Relaxed structures: CdZnS2

One point defect at a time was put into CdZnS2: S vacancy (next to 1 Cd and 3 Zn); S vacancy (next to 3 Cd and 1 Zn); Zn vacancy. The perfect cell has 36 atoms. Its lattice was held, and the atoms relaxed.

A neutral S vacancy (next to 1 Cd and 3 Zn) in CdZnS2 (P3m1), 36-atom cell, relaxed in PBE (VASP):
35
Lattice="-3.4711 -6.0121 6.6302 -3.4711 6.0121 6.6302 -6.9422 0 -6.6302" pbc="T T T"
Cd -6.79 0.263 -2.406
Zn -5.91 1.788 -0.309
Zn -9.248 -3.993 0.076
Zn -5.474 -2.46 0.081
Zn -9.806 0.042 0.081
Zn -2.234 0.059 0.123
Zn -9.245 4.107 0.123
S -5.816 1.951 2.129
S -5.736 -2.019 2.315
S -9.294 0.035 2.315
S -9.261 -4.017 2.387
S -2.057 0.041 2.481
S -9.349 4.251 2.481
Cd -3.513 1.948 3.213
Cd -6.97 3.944 3.213
Cd -6.933 -4.04 3.33
Cd -10.445 -2.012 3.33
Cd -3.381 -1.919 3.279
Cd -6.933 0.015 3.26
Cd -10.384 2.125 3.279
S -6.948 -0.01 5.828
S -3.511 2.086 5.845
S -6.852 4.015 5.845
S -6.916 -4.05 5.891
S -10.463 -2.002 5.891
S -3.51 -2.019 5.866
S -10.407 1.963 5.866
Zn -5.848 -2.041 6.589
Zn -9.257 -0.074 6.589
Zn -5.787 2.001 6.595
S -5.817 -1.999 8.939
S -9.235 -0.025 8.939
S -5.787 2 8.948
Cd -6.94 0.003 9.99
S -6.918 0.041 12.54

A neutral S vacancy (next to 3 Cd and 1 Zn) in CdZnS2 (P3m1), 36-atom cell, relaxed in PBE (VASP):
{"group": "R3m", "cell": {"a": 12.024, "c": 19.891}, "sites": [["Cd", "9b", 0.1684, 0.0842, 0.9424], ["Cd", "9b", 0.219, 0.438, 0.2762], ["Cd", "9b", 0.2203, 0.4405, 0.9483], ["S", "3a", 0, 0, 0.2347], ["S", "3a", 0, 0, 0.5652], ["S", "9b", 0.2183, 0.1091, 0.0749], ["S", "9b", 0.2214, 0.4428, 0.0782], ["S", "9b", 0.2216, 0.4432, 0.4074], ["S", "18c", 0.0147, 0.3441, 0.5652], ["Zn", "3a", 0, 0, 0.1163], ["Zn", "3a", 0, 0, 0.4465], ["Zn", "3a", 0, 0, 0.7488], ["Zn", "18c", 0.0061, 0.3367, 0.7801]]}

A neutral Zn vacancy in CdZnS2 (P3m1), 36-atom cell, spin-polarized, relaxed in PBE (VASP):
{"group": "R3m", "cell": {"a": 12.024, "c": 19.891}, "sites": [["Cd", "9b", 0.2102, 0.1051, 0.9456], ["Cd", "9b", 0.2218, 0.4435, 0.9469], ["Cd", "9b", 0.2219, 0.4438, 0.2823], ["S", "3a", 0, 0, 0.2301], ["S", "3a", 0, 0, 0.5639], ["S", "3a", 0, 0, 0.885], ["S", "9b", 0.2147, 0.4293, 0.4077], ["S", "9b", 0.2218, 0.1109, 0.409], ["S", "9b", 0.2222, 0.1111, 0.0753], ["S", "18c", 0.0015, 0.3338, 0.5634], ["Zn", "3a", 0, 0, 0.1113], ["Zn", "3a", 0, 0, 0.4451], ["Zn", "18c", 0.0015, 0.3334, 0.4447]]}
